Monoclinic Ge2BiSe3 from first principles

This crystal was built from C2BiO3 (C2/m) by replacing C by Ge, then replacing O by Se.

How was it computed?
Structure relaxed by r2SCAN+rVV10 in the program VASP. Also run on that structure: the hybrid HSE06 (VASP) and revTPSS (VASP). Relaxed separately: rev-vdW-DF2 (VASP).

Computing times, on virtual CPUs of a shared Intel Xeon server
Method | k-points | One run
r2SCAN+rVV10 (VASP) | 4×4×5 | 4.2 min on 12 CPUs
rev-vdW-DF2 (VASP) | 4×4×5 | 3 min on 12 CPUs
revTPSS (VASP) | 4×4×5 | 8.6 min on 2 CPUs
SCAN+rVV10 (VASP) | 4×4×5 | 6.7 min on 6 CPUs
HSE06 (VASP) | 2×2×2 | 5 min on 16 CPUs
One run is the wall time to compute the 12-atom cell from scratch, at fixed geometry with those k-points, plus any analysis of its bands, orbitals and charges, which differs between methods.

An atom moved by 1.4 Å as the cell relaxed, so its bonds may not be those that it was built with. The cell's proportions changed by 95% as it relaxed. Spin-orbit coupling is left out of the properties listed below, though the crystal holds Bi.

Where are the atoms?
The crystal is monoclinic, C2/m (No. 12), with a = 11.267 Å, b = 9.833 Å, c = 7.777 Å, β = 128.0°. Its sites are Ge 8j (0.3141, 0.229, 0.400); Se 4i (0.1842, 0, 0.274), 8j (0.4443, 0.199, 0.226); Bi 4i (0.0791, 0, 0.764). Bi has 3 Se at 2.80 to 2.98 Å.

What does the calculation predict?
Property | Method and value
Band gap (eV) | r2SCAN+rVV10 gives 0.39, HSE06 gives 0.65, rev-vdW-DF2 gives 0.07, revTPSS gives 0.25
Formation energy (eV/atom) | r2SCAN+rVV10 gives −0.135, rev-vdW-DF2 gives −0.135
Volume per atom (Å³) | r2SCAN+rVV10 gives 28.27, rev-vdW-DF2 gives 28.42
Harmonic-mean electron mass (m_e) | r2SCAN+rVV10 gives 0.260
Harmonic-mean hole mass (m_e) | r2SCAN+rVV10 gives 0.94

In r2SCAN+rVV10 the gap is indirect; the conduction edge is mainly Bi p, Ge p and Se p.